Relaxed structures: LuAu3Al7

A uniaxial stress strained LuAu3Al7 along [11-20]. Positive strain is tensile. The atoms and the rest of the lattice relaxed, so that the only stress is the imposed one.

LuAu3Al7 (R-3c), -1% uniaxial strain along [11-20], relaxed in r2SCAN:
{"group": "C2/c", "cell": {"a": 13.932, "b": 7.934, "c": 8.383, "beta": 123.66}, "sites": [["Al", "4e", 0, 0.2493, 0.75], ["Al", "8f", 0.01, 0.1572, 0.0882], ["Al", "8f", 0.1182, 0.4527, 0.0898], ["Al", "8f", 0.2094, 0.142, 0.0871], ["Au", "4e", 0, 0.4237, 0.25], ["Au", "8f", 0.1632, 0.0877, 0.7502], ["Lu", "4d", 0.25, 0.25, 0.5]]}

LuAu3Al7 (R-3c), -1% uniaxial strain along [11-20], relaxed in PBE:
{"group": "C2/c", "cell": {"a": 14.028, "b": 7.99, "c": 8.447, "beta": 123.62}, "sites": [["Al", "4e", 0, 0.2491, 0.75], ["Al", "8f", 0.0098, 0.157, 0.0891], ["Al", "8f", 0.1186, 0.4535, 0.0906], ["Al", "8f", 0.2099, 0.1413, 0.0877], ["Au", "4e", 0, 0.4246, 0.25], ["Au", "8f", 0.1628, 0.0882, 0.7501], ["Lu", "4d", 0.25, 0.25, 0.5]]}

LuAu3Al7 (R-3c), -0.5% uniaxial strain along [11-20], relaxed in r2SCAN:
{"group": "C2/c", "cell": {"a": 13.907, "b": 7.974, "c": 8.373, "beta": 123.63}, "sites": [["Al", "4e", 0, 0.2497, 0.75], ["Al", "8f", 0.01, 0.1573, 0.0884], ["Al", "8f", 0.1181, 0.4516, 0.0892], ["Al", "8f", 0.21, 0.142, 0.0879], ["Au", "4e", 0, 0.4238, 0.25], ["Au", "8f", 0.1631, 0.0873, 0.7501], ["Lu", "4d", 0.25, 0.25, 0.5]]}

LuAu3Al7 (R-3c), -0.5% uniaxial strain along [11-20], relaxed in PBE:
{"group": "C2/c", "cell": {"a": 14.003, "b": 8.03, "c": 8.437, "beta": 123.6}, "sites": [["Al", "4e", 0, 0.2496, 0.75], ["Al", "8f", 0.0098, 0.157, 0.0893], ["Al", "8f", 0.1185, 0.4524, 0.09], ["Al", "8f", 0.2106, 0.1414, 0.0886], ["Au", "4e", 0, 0.4247, 0.25], ["Au", "8f", 0.1627, 0.0878, 0.75], ["Lu", "4d", 0.25, 0.25, 0.5]]}

LuAu3Al7 (R-3c), +0.5% uniaxial strain along [11-20], relaxed in r2SCAN:
{"group": "C2/c", "cell": {"a": 13.856, "b": 8.054, "c": 8.351, "beta": 123.57}, "sites": [["Al", "4e", 0, 0.2503, 0.75], ["Al", "8f", 0.0101, 0.1574, 0.0889], ["Al", "8f", 0.1178, 0.4496, 0.0881], ["Al", "8f", 0.2112, 0.1423, 0.0894], ["Au", "4e", 0, 0.4241, 0.25], ["Au", "8f", 0.163, 0.0866, 0.7499], ["Lu", "4d", 0.25, 0.25, 0.5]]}

LuAu3Al7 (R-3c), +0.5% uniaxial strain along [11-20], relaxed in PBE:
{"group": "C2/c", "cell": {"a": 13.952, "b": 8.111, "c": 8.416, "beta": 123.54}, "sites": [["Al", "4e", 0, 0.2504, 0.75], ["Al", "8f", 0.0099, 0.1572, 0.0897], ["Al", "8f", 0.1182, 0.4505, 0.0889], ["Al", "8f", 0.2119, 0.1416, 0.0903], ["Au", "4e", 0, 0.4249, 0.25], ["Au", "8f", 0.1625, 0.087, 0.75], ["Lu", "4d", 0.25, 0.25, 0.5]]}

LuAu3Al7 (R-3c), +1% uniaxial strain along [11-20], relaxed in r2SCAN:
{"group": "C2/c", "cell": {"a": 13.831, "b": 8.094, "c": 8.34, "beta": 123.54}, "sites": [["Al", "4e", 0, 0.2506, 0.75], ["Al", "8f", 0.0101, 0.1575, 0.0891], ["Al", "8f", 0.1177, 0.4487, 0.0876], ["Al", "8f", 0.2118, 0.1424, 0.0901], ["Au", "4e", 0, 0.4243, 0.25], ["Au", "8f", 0.1629, 0.0862, 0.7498], ["Lu", "4d", 0.25, 0.25, 0.5]]}

LuAu3Al7 (R-3c), +1% uniaxial strain along [11-20], relaxed in PBE:
{"group": "C2/c", "cell": {"a": 13.927, "b": 8.151, "c": 8.405, "beta": 123.52}, "sites": [["Al", "4e", 0, 0.2508, 0.75], ["Al", "8f", 0.0099, 0.1573, 0.0899], ["Al", "8f", 0.1181, 0.4495, 0.0884], ["Al", "8f", 0.2125, 0.1417, 0.0911], ["Au", "4e", 0, 0.425, 0.25], ["Au", "8f", 0.1624, 0.0866, 0.7499], ["Lu", "4d", 0.25, 0.25, 0.5]]}

LuAu3Al7 (R-3c), +1% uniaxial strain along [11-20], other dimensions held, relaxed in r2SCAN:
{"group": "C2/c", "cell": {"a": 13.881, "b": 8.094, "c": 8.362, "beta": 123.6}, "sites": [["Al", "4e", 0, 0.2504, 0.75], ["Al", "8f", 0.0102, 0.1575, 0.089], ["Al", "8f", 0.1177, 0.449, 0.0878], ["Al", "8f", 0.2113, 0.1424, 0.0897], ["Au", "4e", 0, 0.4242, 0.25], ["Au", "8f", 0.163, 0.0864, 0.7499], ["Lu", "4d", 0.25, 0.25, 0.5]]}

LuAu3Al7 (R-3c), +1% uniaxial strain along [11-20], other dimensions held, relaxed in PBE:
{"group": "C2/c", "cell": {"a": 13.979, "b": 8.151, "c": 8.426, "beta": 123.57}, "sites": [["Al", "4e", 0, 0.2506, 0.75], ["Al", "8f", 0.01, 0.1573, 0.0898], ["Al", "8f", 0.1182, 0.4499, 0.0887], ["Al", "8f", 0.2121, 0.1418, 0.0907], ["Au", "4e", 0, 0.425, 0.25], ["Au", "8f", 0.1625, 0.0868, 0.7499], ["Lu", "4d", 0.25, 0.25, 0.5]]}
